Relaxed structures: Ru5CoAl6

One point defect at a time was put into Ru5CoAl6: Ru vacancy (site 1 of 3); Ru vacancy (site 2 of 3); Ru vacancy (site 3 of 3). The perfect cell has 24 atoms. Its lattice was held, and the atoms relaxed.

Ru5CoAl6 (P4/mmm), relaxed in r2SCAN+SOC:
{"group": "P4/mmm", "cell": {"a": 4.176, "c": 8.926}, "sites": [["Al", "2f", 0, 0.5, 0], ["Al", "4i", 0, 0.5, 0.3374], ["Co", "1d", 0.5, 0.5, 0.5], ["Ru", "1b", 0, 0, 0.5], ["Ru", "2g", 0, 0, 0.1691], ["Ru", "2h", 0.5, 0.5, 0.1702]]}

A neutral Ru vacancy (site 1 of 3) in Ru5CoAl6 (P4/mmm), 24-atom cell, relaxed in r2SCAN:
{"group": "I4mm", "cell": {"a": 5.906, "c": 17.851}, "sites": [["Al", "8c", 0.2488, 0.2488, 0.3321], ["Al", "8c", 0.2493, 0.2493, 0.4994], ["Al", "8c", 0.2497, 0.2497, 0.1686], ["Co", "2a", 0, 0, 0.2486], ["Co", "2a", 0, 0, 0.7506], ["Ru", "2a", 0, 0, 0.0841], ["Ru", "2a", 0, 0, 0.5855], ["Ru", "2a", 0, 0, 0.9149], ["Ru", "4b", 0, 0.5, 0.083], ["Ru", "4b", 0, 0.5, 0.2514], ["Ru", "4b", 0, 0.5, 0.4159]]}

A neutral Ru vacancy (site 1 of 3) in Ru5CoAl6 (P4/mmm), 24-atom cell, relaxed in PBEsol:
{"group": "I4mm", "cell": {"a": 5.9, "c": 17.783}, "sites": [["Al", "8c", 0.2473, 0.2473, 0.499], ["Al", "8c", 0.2475, 0.2475, 0.3325], ["Al", "8c", 0.2495, 0.2495, 0.1687], ["Co", "2a", 0, 0, 0.2482], ["Co", "2a", 0, 0, 0.7511], ["Ru", "2a", 0, 0, 0.0833], ["Ru", "2a", 0, 0, 0.586], ["Ru", "2a", 0, 0, 0.9152], ["Ru", "4b", 0, 0.5, 0.0829], ["Ru", "4b", 0, 0.5, 0.2515], ["Ru", "4b", 0, 0.5, 0.4159]]}

A neutral Ru vacancy (site 1 of 3) in Ru5CoAl6 (P4/mmm), 24-atom cell, relaxed in r2SCAN+SOC:
{"group": "I4mm", "cell": {"a": 5.906, "c": 17.851}, "sites": [["Al", "8c", 0.2488, 0.2488, 0.3321], ["Al", "8c", 0.2491, 0.2491, 0.4994], ["Al", "8c", 0.2497, 0.2497, 0.1687], ["Co", "2a", 0, 0, 0.2486], ["Co", "2a", 0, 0, 0.7506], ["Ru", "2a", 0, 0, 0.0841], ["Ru", "2a", 0, 0, 0.5855], ["Ru", "2a", 0, 0, 0.915], ["Ru", "4b", 0, 0.5, 0.083], ["Ru", "4b", 0, 0.5, 0.2514], ["Ru", "4b", 0, 0.5, 0.4159]]}

A neutral Ru vacancy (site 2 of 3) in Ru5CoAl6 (P4/mmm), 24-atom cell, relaxed in r2SCAN:
{"group": "I4/mmm", "cell": {"a": 5.906, "c": 17.851}, "sites": [["Al", "8f", 0.25, 0.25, 0.25], ["Al", "16m", 0.2484, 0.2484, 0.081], ["Co", "4c", 0, 0.5, 0], ["Ru", "2b", 0, 0, 0.5], ["Ru", "4e", 0, 0, 0.1647], ["Ru", "4e", 0, 0, 0.3345], ["Ru", "8g", 0, 0.5, 0.1629]]}

A neutral Ru vacancy (site 2 of 3) in Ru5CoAl6 (P4/mmm), 24-atom cell, relaxed in PBEsol:
{"group": "I4/mmm", "cell": {"a": 5.9, "c": 17.783}, "sites": [["Al", "8f", 0.25, 0.25, 0.25], ["Al", "16m", 0.2469, 0.2469, 0.0806], ["Co", "4c", 0, 0.5, 0], ["Ru", "2b", 0, 0, 0.5], ["Ru", "4e", 0, 0, 0.1653], ["Ru", "4e", 0, 0, 0.3352], ["Ru", "8g", 0, 0.5, 0.1629]]}

A neutral Ru vacancy (site 2 of 3) in Ru5CoAl6 (P4/mmm), 24-atom cell, relaxed in r2SCAN+SOC:
{"group": "I4/mmm", "cell": {"a": 5.906, "c": 17.851}, "sites": [["Al", "8f", 0.25, 0.25, 0.25], ["Al", "16m", 0.2483, 0.2483, 0.081], ["Co", "4c", 0, 0.5, 0], ["Ru", "2b", 0, 0, 0.5], ["Ru", "4e", 0, 0, 0.1647], ["Ru", "4e", 0, 0, 0.3346], ["Ru", "8g", 0, 0.5, 0.1629]]}

A neutral Ru vacancy (site 3 of 3) in Ru5CoAl6 (P4/mmm), 24-atom cell, relaxed in r2SCAN:
{"group": "I4mm", "cell": {"a": 5.906, "c": 17.851}, "sites": [["Al", "8c", 0.2488, 0.2488, 0.8319], ["Al", "8c", 0.2492, 0.2492, 0.1687], ["Al", "8c", 0.2493, 0.2493, 0.9993], ["Co", "4b", 0, 0.5, 0.2516], ["Ru", "2a", 0, 0, 0.0848], ["Ru", "2a", 0, 0, 0.2524], ["Ru", "2a", 0, 0, 0.5837], ["Ru", "2a", 0, 0, 0.749], ["Ru", "2a", 0, 0, 0.9155], ["Ru", "4b", 0, 0.5, 0.0835], ["Ru", "4b", 0, 0.5, 0.4146]]}

A neutral Ru vacancy (site 3 of 3) in Ru5CoAl6 (P4/mmm), 24-atom cell, relaxed in PBEsol:
{"group": "I4mm", "cell": {"a": 5.9, "c": 17.783}, "sites": [["Al", "8c", 0.2485, 0.2485, 0.4989], ["Al", "8c", 0.2493, 0.2493, 0.1687], ["Al", "8c", 0.2495, 0.2495, 0.3322], ["Co", "4b", 0, 0.5, 0.252], ["Ru", "2a", 0, 0, 0.084], ["Ru", "2a", 0, 0, 0.2516], ["Ru", "2a", 0, 0, 0.5846], ["Ru", "2a", 0, 0, 0.7496], ["Ru", "2a", 0, 0, 0.9157], ["Ru", "4b", 0, 0.5, 0.0832], ["Ru", "4b", 0, 0.5, 0.4147]]}

A neutral Ru vacancy (site 3 of 3) in Ru5CoAl6 (P4/mmm), 24-atom cell, relaxed in r2SCAN+SOC:
{"group": "I4mm", "cell": {"a": 5.906, "c": 17.851}, "sites": [["Al", "8c", 0.2489, 0.2489, 0.8318], ["Al", "8c", 0.2492, 0.2492, 0.1687], ["Al", "8c", 0.2493, 0.2493, 0.9993], ["Co", "4b", 0, 0.5, 0.2516], ["Ru", "2a", 0, 0, 0.0848], ["Ru", "2a", 0, 0, 0.2523], ["Ru", "2a", 0, 0, 0.5838], ["Ru", "2a", 0, 0, 0.749], ["Ru", "2a", 0, 0, 0.9155], ["Ru", "4b", 0, 0.5, 0.0835], ["Ru", "4b", 0, 0.5, 0.4146]]}
